Computed properties of HfTa5Ir10 (P2/m)

This crystal was derived from Hf3Rh5 (Pbam) by replacing Rh by Ir, then replacing 83.3% of the Hf by Ta in an ordered pattern.

How was it computed?
r2SCAN: meta-GGA DFT (our DFT code), gave the structure
HSE06: hybrid DFT (our DFT code), at the r2SCAN geometry
PBEsol: plane-wave DFT (our DFT code), relaxed for itself
SevenNet-0: machine-learned potential, relaxed for itself

Computing times, on virtual CPUs of a shared AMD EPYC server
Method | k-points | One run
r2SCAN (our DFT code) | 5×3×7 | 2.1 min on 1 CPU
r2SCAN (VASP) | 5×3×7 | not given
PBEsol (our DFT code) | 5×3×7 | 80 s on 1 CPU
HSE06 (our DFT code) | 5×3×7 | 2 min on 8 CPUs
SevenNet-0 | n/a | under 1 s on 1 CPU
One run is the wall time to compute the 16-atom cell from scratch, at fixed geometry with those k-points, plus any analysis of its bands, orbitals and charges, which differs between methods.

HSE06 tends to make a metal's bands too wide and its moments too large, so a GGA is often nearer to measurement. The density of states is a broadened average over interpolated bands, and can be 20% or more from the value at the Fermi level itself.

What does the calculation predict?
Formation energy (eV/atom): r2SCAN gives −0.680, PBEsol gives −0.615, SevenNet-0 gives −0.701
Volume per atom (Å³): r2SCAN gives 15.62, PBEsol gives 15.39, SevenNet-0 gives 15.87
Bulk modulus (GPa): SevenNet-0 gives 282
Density of states within 0.4 eV of E_F (states/eV per atom): r2SCAN gives 0.55, HSE06 gives 0.42, PBEsol gives 0.60

It has no band gap in r2SCAN, and the states at the Fermi level are mainly Ir d and Ta d. It has none in HSE06 either.

What is known of its stability?
At 0 K, SevenNet-0 finds no imaginary vibration in a supercell of 64 atoms. Its r2SCAN energy of mixing from Hf3Ir5 and Ta3Ir5 in the Pbam structure is +17 meV/atom.

Where are the atoms?
The crystal is monoclinic (P2/m). Its primitive cell in extended XYZ format, in Å:
16
Lattice="5.6131 -0.0265 0 -0.0525 11.1919 0 0 0 3.9786" pbc="T T T"
Ir -0.026 5.596 0
Ir 2.807 -0.013 0
Ir 0.103 8.403 0
Ir 5.458 2.762 0
Ir 2.897 8.357 0
Ir 2.664 2.808 0
Ir 1.313 1.373 1.989
Ir 4.248 9.793 1.989
Ir 4.09 4.239 1.989
Ir 1.471 6.926 1.989
Hf 0 0 0
Ta 2.78 5.583 0
Ta 1.159 4.076 1.989
Ta 4.402 7.089 1.989
Ta 3.947 1.552 1.989
Ta 1.613 9.613 1.989